Crystal record: HgAgBrI (P3m1)

HgAgBrI was derived from AuCuBrI (P3m1; itself made from CuI by substitution) by replacing Cu by Ag, then replacing Au by Hg.

How was it computed?
Structure relaxed by PBE+D3(BJ) in the program VASP.

Computing times, on virtual CPUs of a shared server
Method | k-points | One run
PBE+D3(BJ) (VASP) | 8×8×2 | 5.7 min on 2 CPUs
One run is the wall time to compute the 12-atom cell from scratch, at fixed geometry with those k-points, plus any analysis of its bands, orbitals and charges, which differs between methods.

A machine-learned potential finds that this structure, once disturbed, distorts and gains at least 143 meV per atom. The density of states is a broadened average over interpolated bands, and can be 20% or more from the value at the Fermi level itself. The orbitals' densities at the program's own Fermi level add up to more than the PBE+D3(BJ) density of states. Two such values in three are over 10% too low, and some by half. The formation energy's elemental references include the Br2 molecule and the I2 molecule.

Where are the atoms?
The crystal is trigonal (P3m1). Its primitive cell in POSCAR format:
HgAgBrI
1.0
4.1783 0 0
-2.0892 3.6185 0
0 0 23.4243
Ag Br I Hg
3 3 3 3
Direct
0.3333 0.6667 0.0515
0 0 0.4559
0.6667 0.3333 0.7048
0 0 0.311
0.3333 0.6667 0.1956
0.3333 0.6667 0.516
0 0 0.6385
0.6667 0.3333 0.8583
0 0 0.9828
0 0 0.7792
0 0 0.1266
0.3333 0.6667 0.3798

What does the calculation predict?
Formation energy (eV/atom): PBE+D3(BJ) gives −0.240
Volume per atom (Å³): PBE+D3(BJ) gives 29.51
Density of states within 0.4 eV of E_F (states/eV per atom): PBE+D3(BJ) gives 0.52

It has no band gap in PBE+D3(BJ), and the states at the Fermi level are mainly Hg s, I p and Br p.